Trigonal LiCuNb2Se6 from first principles

LiCuNb2Se6 was derived from CuNbO3 (R-3) by replacing O by Se, then replacing 50% of the Cu by Li in an ordered pattern.

Method
Structure relaxed by r2SCAN in the program VASP. Also run on that structure: the hybrid HSE06 (VASP). Relaxed separately: PBEsol (GPAW) and the machine-learned potential MACE-MPA-0.

Computing times, on virtual CPUs of a shared Intel Xeon server
Method | k-points | One run
r2SCAN (VASP) | 6×6×6 | not given
r2SCAN (GPAW) | 6×6×6 | 8.4 min on 8 CPUs
PBEsol (GPAW) | 6×6×6 | 2.1 min on 4 CPUs
OFR2 (VASP) | 6×6×6 | not given
HSE06 (VASP) | 3×3×3 | not given
M06-SX (VASP) | 3×3×3 | not given
MACE-MPA-0 | n/a | under 1 s on 1 CPU
One run is the wall time to compute the 10-atom cell from scratch, at fixed geometry with those k-points, plus any analysis of its bands, orbitals and charges, which differs between methods.

Structure
The crystal is trigonal, R3 (No. 146, hexagonal axes), with a = 6.448 Å, c = 17.982 Å. Its sites are Se 9b (0.0073, 0.3348, 0.2503), 9b (0.0030, 0.6537, 0.0826); Li 3a (0, 0, 0.1524); Cu 3a (0, 0, 0.8483); Nb 3a (0, 0, 0.3218), 3a (0, 0, 0.6787).

Properties
Band gap (eV): r2SCAN gives 0.34, HSE06 gives 0.69, PBEsol gives 0.00
Formation energy (eV/atom): r2SCAN gives −0.781, PBEsol gives −0.641, MACE-MPA-0 gives −0.631
Volume per atom (Å³): r2SCAN gives 21.58, PBEsol gives 20.19, MACE-MPA-0 gives 21.10

In r2SCAN the gap is indirect; the valence edge is mainly Se p and Cu d; the conduction edge is mainly Nb d.

Stability
At 0 K, MACE-MPA-0 finds it unstable against strain. Its r2SCAN energy of mixing from CuNbSe3 and LiNbSe3 in the R-3 structure is +5 meV/atom.